Crystal record: IrCuAl2 (P3m1)

This crystal was derived from NiCuAl2 (P3m1; itself made from Cu by substitution) by replacing Ni by Ir.

How was it computed?
We optimised the atoms and lattice with plane-wave PBEsol in VASP, keeping the symmetry. For comparison we relaxed it with the machine-learned potential SevenNet-0.

Computing times, on virtual CPUs of a shared server
Method | k-points | One run
PBEsol (VASP) | 15×15×4 | 52 s on 1 CPU
SevenNet-0 | n/a | under 1 s on 1 CPU
One run is the wall time to compute the 4-atom cell from scratch, at fixed geometry with those k-points, plus any analysis of its bands, orbitals and charges, which differs between methods.

The plasma energy is the unscreened one, from the bands' slopes on the Fermi surface, which was sampled on a fine grid of its own, and not on the k-mesh. It is not the plasmon's energy, which is shifted by transitions between bands. Among metals that have been measured, Drude fits to optical data mostly come within 10% of such values for simple and noble metals. They are up to about 40% lower for transition metals and their compounds, and lower still for strongly correlated ones. The mean over directions is a root mean square. Spin-orbit coupling can matter with Ir: in tests on metals with 5d elements, it lowered the plasma energy by 5% typically and 17% at most. The product ρλ of resistivity and mean free path follows from the Fermi surface alone, which was sampled on a fine grid of its own, and not on the k-mesh. It assumes one mean free path λ for all electrons, and gives neither ρ nor λ by itself. The smaller it is, the less resistivity a thin film's or wire's surfaces add. As a guide to real films it is rough: among metals that have been measured, fits to resistivity against thickness match it for some, and are larger for most, at times tenfold. The mean over directions is a harmonic one. Spin-orbit coupling can matter with Ir: in tests on W and Pt, it raised ρλ by 10 to 25%.

Where are the atoms?
The crystal is trigonal (P3m1). Its primitive cell in JSON:
{"lattice_angstrom": [[2.8114, 0.0, 0.0], [-1.4057, 2.4347, 0.0], [0.0, 0.0, 8.2322]], "species": ["Al", "Al", "Ir", "Cu"], "fractional": [[0.0, 0.0, 0.487], [0.6667, 0.3333, 0.7637], [0.0, 0.0, 0.9963], [0.3333, 0.6667, 0.253]]}

What does the calculation predict?
Method | Formation energy (eV/atom) | Volume per atom (Å³) | Drude plasma energy (mean over directions), in eV | Resistivity times mean free path, ρλ (mean over directions), in 10⁻¹⁶ Ω m²
PBEsol | −0.148 | 14.09 | 6.64 | 8.99
SevenNet-0 | −0.203 | 14.41 | n/a | n/a

It has no band gap in PBEsol.

What has been measured?
A sample of this composition has been made, with a cell that fits Cmme (Meshi et al., 2010).

What is known of its stability?
At 0 K, PBEsol finds no imaginary vibration at the zone centre, though SevenNet-0 finds a vibration that is very soft or unstable.